Computed properties of TlHSe (P-1)

This crystal was modelled from InHSe (P-1) by replacing In by Tl.

Method
r2SCAN+D3(BJ): meta-GGA DFT (our DFT code), gave the structure
HSE06+D3(BJ): hybrid DFT (our DFT code), relaxed for itself
rVV10: plane-wave DFT (our DFT code), relaxed for itself
r2SCAN+D3(BJ)+SOC: meta-GGA DFT (our DFT code), at the r2SCAN+D3(BJ) geometry

Computing times, on virtual CPUs of a shared AMD EPYC server
Method | k-points | One run
r2SCAN+D3(BJ) (our DFT code) | 10×10×4 | 2 min on 1 CPU
r2SCAN+D3(BJ) (GPAW) | 10×10×4 | not given
rVV10 (our DFT code) | 10×10×4 | 90 s on 1 CPU
SCAN+rVV10 (VASP) | 10×10×4 | not given
r2SCAN+D3(BJ)+SOC (our DFT code) | 10×10×4 | 92 s on 4 CPUs
RS-DDH (VASP) | 4×4×1 | not given
HSE06+D3(BJ) (our DFT code) | 10×10×4 | 60 s on 6 CPUs
HSE06+D3(BJ) (VASP) | 4×4×1 | not given
RPA@r2SCAN (VASP) | n/a | not given
One run is the wall time to compute the 6-atom cell from scratch, at fixed geometry with those k-points, plus any analysis of its bands, orbitals and charges, which differs between methods. One run of RS-DDH (VASP) leaves out the run for its permittivity. The RPA's time for a cell covers about twenty starts of its program, on the primitive cell and several k-meshes, which count as one run.

The relaxed crystal lies within 0.1 Å of the higher symmetry C2/m. In a test of crystals so near a higher symmetry, about one in twenty had stopped over 1 meV per atom short of its minimum. HSE06+D3(BJ) (our DFT code): In tests on layered crystals, this functional made a layer's own lattice about 1% too small, and put the layers about 3% too close.

Properties
Property | r2SCAN+D3(BJ) | HSE06+D3(BJ) | rVV10 | r2SCAN+D3(BJ)+SOC
Band gap (eV) | 0.75 | 1.20 | 0.40 | 0.71
Formation energy (eV/atom) | −0.144 | −0.099 | −0.057 | n/a
Volume per atom (Å³) | 25.76 | 23.89 | 26.29 | n/a
Bulk modulus (GPa) | n/a | 14 | 11 | n/a
Harmonic-mean electron mass (m_e) | 0.242 | 0.239 | 0.239 | 0.234
Harmonic-mean hole mass (m_e) | 1.92 | 1.41 | 1.72 | 1.22

In r2SCAN+D3(BJ) the gap is direct; the valence edge is mainly Se p; the conduction edge is mainly Se p and Tl s.

Stability
At 0 K, r2SCAN+D3(BJ) finds no imaginary vibration at the zone centre, though r2SCAN+D3(BJ) in the program GPAW finds it unstable, with imaginary vibration at the zone centre (down to 155i cm⁻¹). The RPA's numerical error is about 5 meV per atom in a crystal with a clear gap and 15 in one without, or at times three times that, so it doesn't resolve smaller differences. In RPA@r2SCAN (VASP), at the r2SCAN+D3(BJ) geometry, this crystal's formation energy from the elements is −0.096 eV/atom.

Structure
The crystal is triclinic, P-1 (No. 2), with a = 4.143 Å, b = 4.144 Å, c = 10.393 Å, α = 89.3°, β = 90.0°, γ = 60.0°. Its sites are H 2i (0.553, 0.897, 0.0054); Se 2i (0.829, 0.343, 0.2389); Tl 2i (0.498, 0.004, 0.3635).